Orthorhombic TiFe3B4 from first principles

The starting structure is that of ScOs3B4 (Cmcm), with Os replaced by Fe, and Sc replaced by Ti.

VASP relaxed the atoms and the lattice in PBE, with PBE PAW potentials (B, Ti_pv, Fe_pv), a 520 eV cutoff, Gaussian smearing of 0.1 eV and 9×9×3 k-points along the computed cell's own vectors. The spins are collinear and spin–orbit coupling is left out, so no moment has an orbital part. An atom's moment is the part within a sphere round it, so the atoms' moments needn't add up to the cell's. In a test, such moments on V to Ni lay typically 0.2 to 0.4 μB from measured ordered moments. In a test, a search of spin orders like the one below ended with antiparallel spins for three in four known antiferromagnets, and with parallel ones for seven in eight ferromagnets.

Computing times, on virtual CPUs of a shared server
Method | k-points | Work | Runs | Total CPU time
PBE (VASP) | 9×9×3 | 1 cell of 16 atoms, relaxed | 6 | 1.7 h
A total includes any relaxation, mostly from another method's geometry, and further runs for band edges, spin states, other properties or references, whose cells and meshes can differ.

The PBE formation energy is against the pure elements, each relaxed by the same method, and has no fitted corrections. In a test on known compounds, such values lay typically 0.05 eV per atom from measured enthalpies, and over 0.18 in one case of ten. It doesn't show whether the crystal is stable against other compounds.

Net spin moment of the 16-atom cell: PBE gives 2.33 μB
Formation energy: PBE gives −0.454 eV/atom
Volume: PBE gives 8.61 Å³ per atom

In PBE the state given has parallel spins, and no gap or one of under 0.1 eV. Its spins started with sizes of 3 μB on Fe. The crystal was first relaxed from a start with parallel spins, and two other patterns of signs were then tried at that geometry. The first state is the one given. The nearest other had antiparallel spins that cancel, and lay 4 meV per atom of Fe above it. So small a difference leaves the true order open. The relaxation kept the symmetry of the atoms and their starting spins. Any distortions of under 0.02 Å were then averaged out.

The crystal is orthorhombic, Cmcm (No. 63), with a = 2.888 Å, b = 10.626 Å, c = 8.976 Å. These and the sites are of the conventional cell, and the computed one has 16 atoms.

Element | Site | Position | Spin moment in PBE (μB)
B | 4c | 0, 0.6391, 1/4 | −0.02
B | 4c | 0, 0.3631, 1/4 | −0.01
B | 8f | 0, 0.1536, 0.6121 | −0.03
Ti | 4b | 0, 1/2, 0 | −0.05
Fe | 8f | 0, 0.2068, 0.1081 | 0.54
Fe | 4c | 0, 0.0010, 1/4 | 0.28